Relaxed structures: Ba2Hf2P3Cl3

In Ba2Hf2P3Cl3, every Cl atom was replaced by F, Br or I. Each began in the structure of Ba2Hf2P3Cl3, and the atoms and the lattice relaxed within its symmetry.

Ba2Hf2P3Br3 (P-6m2), held on the lattice of Ba2Hf2P3Cl3, relaxed in PBEsol (GPAW):
{"group": "P-6m2", "cell": {"a": 6.693, "c": 6.152}, "sites": [["Ba", "1d", "1/3", "2/3", 0.5], ["Ba", "1e", "2/3", "1/3", 0], ["Br", "3j", 0.179, 0.358, 0], ["Hf", "2g", 0, 0, 0.2808], ["P", "3k", 0.3716, 0.1858, 0.5]]}
